Relaxed structures: SrPb2Te3

Films of SrPb2Te3 with (11-20) faces were cut to different thicknesses. Each has the bulk's composition, and bare surfaces. Indices refer to the conventional cell of the ordered crystal (P-3m1). On the cubic axes of the simpler crystal in which Sr and Pb aren't told apart, (11-20) is of the type {110}. The in-plane lattice was held at the bulk's, and all atoms relaxed.

The (11-20) surface of SrPb2Te3 (P-3m1), 4.6 Å film, relaxed in HSE06:
12
Lattice="11.4312 0 0 0 8.0632 0 0 0 15.3" pbc="T T F"
Te 9.354 1.574 6.46
Te 5.716 4.032 6.503
Te 2.077 6.489 6.46
Pb 3.881 1.231 6.786
Pb 7.55 6.833 6.786
Sr 0 4.032 6.934
Sr 0 0 8.365
Pb 7.55 2.801 8.514
Pb 3.881 5.262 8.514
Te 5.716 0 8.797
Te 2.077 2.457 8.84
Te 9.354 5.606 8.84

The (11-20) surface of SrPb2Te3 (P-3m1), 4.6 Å film, relaxed in PBEsol:
12
Lattice="11.3029 0 0 0 7.9645 0 0 0 15.3" pbc="T T F"
Te 9.265 1.523 6.449
Te 2.038 6.442 6.449
Te 5.651 3.982 6.463
Pb 3.837 1.221 6.81
Pb 7.465 6.743 6.81
Sr 0 3.982 6.912
Sr 0 0 8.388
Pb 7.465 2.761 8.49
Pb 3.837 5.204 8.49
Te 5.651 0 8.837
Te 2.038 2.46 8.851
Te 9.265 5.505 8.851

The (11-20) surface of SrPb2Te3 (P-3m1), 4.6 Å film, relaxed in r2SCAN:
12
Lattice="11.4529 0 0 0 8.0837 0 0 0 15.3" pbc="T T F"
Te 9.379 1.573 6.461
Te 5.726 4.042 6.5
Te 2.074 6.511 6.461
Pb 3.886 1.232 6.783
Pb 7.567 6.851 6.783
Sr 0 4.042 6.918
Sr 0 0 8.382
Pb 7.567 2.809 8.517
Pb 3.886 5.274 8.517
Te 5.726 0 8.8
Te 2.074 2.469 8.839
Te 9.379 5.615 8.839

The (11-20) surface of SrPb2Te3 (P-3m1), 6.9 Å film, relaxed in HSE06:
18
Lattice="11.4312 0 0 0 8.0632 0 0 0 17.5999" pbc="T T F"
Te 9.525 1.394 6.484
Te 5.716 4.032 6.5
Te 1.906 6.669 6.484
Sr 0 4.032 6.558
Pb 3.999 1.537 6.673
Pb 7.432 6.526 6.673
Sr 0 0 8.8
Te 5.716 0 8.8
Pb 7.821 2.562 8.8
Te 2.051 2.669 8.8
Te 9.38 5.395 8.8
Pb 3.61 5.501 8.8
Pb 3.999 1.537 10.926
Pb 7.432 6.526 10.926
Sr 0 4.032 11.042
Te 9.525 1.394 11.116
Te 5.716 4.032 11.1
Te 1.906 6.669 11.116

The (11-20) surface of SrPb2Te3 (P-3m1), 6.9 Å film, relaxed in PBEsol:
18
Lattice="11.3029 0 0 0 7.9645 0 0 0 17.5999" pbc="T T F"
Te 9.354 1.326 6.51
Te 1.949 6.639 6.51
Sr 0 3.982 6.566
Te 5.651 3.982 6.576
Pb 3.812 1.368 6.681
Pb 7.491 6.597 6.681
Sr 0 0 8.8
Te 5.651 0 8.8
Pb 7.554 2.631 8.8
Te 1.967 2.662 8.8
Pb 3.749 5.334 8.8
Te 9.336 5.302 8.8
Pb 3.812 1.368 10.919
Pb 7.491 6.597 10.919
Sr 0 3.982 11.034
Te 5.651 3.982 11.024
Te 9.354 1.326 11.09
Te 1.949 6.639 11.09

The (11-20) surface of SrPb2Te3 (P-3m1), 6.9 Å film, relaxed in r2SCAN:
18
Lattice="11.4529 0 0 0 8.0837 0 0 0 17.5999" pbc="T T F"
Te 9.539 1.394 6.476
Sr 0 4.042 6.548
Te 5.726 4.042 6.51
Te 1.914 6.69 6.476
Pb 3.996 1.531 6.664
Pb 7.457 6.553 6.664
Sr 0 0 8.8
Te 5.726 0 8.8
Pb 7.825 2.573 8.8
Te 2.046 2.675 8.8
Te 9.407 5.409 8.8
Pb 3.628 5.511 8.8
Pb 3.996 1.531 10.936
Pb 7.457 6.553 10.936
Te 9.539 1.394 11.123
Sr 0 4.042 11.052
Te 5.726 4.042 11.09
Te 1.914 6.69 11.123

The (11-20) surface of SrPb2Te3 (P-3m1), 9.2 Å film, relaxed in HSE06:
24
Lattice="11.4312 0 0 0 8.0632 0 0 0 19.8999" pbc="T T F"
Te 5.716 4.032 6.337
Te 9.478 1.417 6.369
Te 1.953 6.646 6.369
Sr 0 4.032 6.614
Pb 3.847 1.317 6.728
Pb 7.585 6.746 6.728
Pb 7.593 2.714 8.37
Pb 3.838 5.349 8.37
Sr 0 0 8.597
Te 5.716 0 8.699
Te 1.987 2.648 8.754
Te 9.444 5.415 8.754
Te 9.444 1.383 11.146
Te 1.987 6.68 11.146
Te 5.716 4.032 11.2
Sr 0 4.032 11.303
Pb 3.838 1.318 11.53
Pb 7.593 6.746 11.53
Pb 7.585 2.715 13.172
Pb 3.847 5.348 13.172
Sr 0 0 13.286
Te 1.953 2.615 13.531
Te 9.478 5.448 13.531
Te 5.716 0 13.563

The (11-20) surface of SrPb2Te3 (P-3m1), 9.2 Å film, relaxed in PBEsol:
24
Lattice="11.3029 0 0 0 7.9645 0 0 0 19.8999" pbc="T T F"
Te 9.381 1.378 6.403
Te 5.651 3.982 6.391
Te 1.922 6.586 6.403
Sr 0 3.982 6.664
Pb 3.815 1.302 6.813
Pb 7.488 6.663 6.813
Pb 7.515 2.669 8.427
Pb 3.787 5.296 8.427
Sr 0 0 8.616
Te 5.651 0 8.826
Te 1.958 2.633 8.82
Te 9.345 5.332 8.82
Te 9.345 1.349 11.08
Te 5.651 3.982 11.074
Te 1.958 6.615 11.08
Sr 0 3.982 11.284
Pb 3.787 1.314 11.473
Pb 7.515 6.651 11.473
Pb 7.488 2.681 13.087
Pb 3.815 5.284 13.087
Sr 0 0 13.236
Te 5.651 0 13.509
Te 1.922 2.604 13.497
Te 9.381 5.36 13.497

The (11-20) surface of SrPb2Te3 (P-3m1), 9.2 Å film, relaxed in r2SCAN:
24
Lattice="11.4529 0 0 0 8.0837 0 0 0 19.8999" pbc="T T F"
Te 5.726 4.042 6.328
Te 9.504 1.416 6.365
Te 1.949 6.668 6.365
Sr 0 4.042 6.598
Pb 3.85 1.318 6.726
Pb 7.603 6.765 6.726
Pb 7.607 2.721 8.366
Pb 3.846 5.363 8.366
Sr 0 0 8.607
Te 5.726 0 8.705
Te 1.984 2.659 8.755
Te 9.469 5.425 8.755
Te 9.469 1.383 11.145
Te 1.984 6.701 11.145
Te 5.726 4.042 11.194
Sr 0 4.042 11.293
Pb 3.846 1.321 11.534
Pb 7.607 6.763 11.534
Pb 7.603 2.723 13.174
Pb 3.85 5.36 13.174
Sr 0 0 13.302
Te 1.949 2.626 13.535
Te 9.504 5.458 13.535
Te 5.726 0 13.572
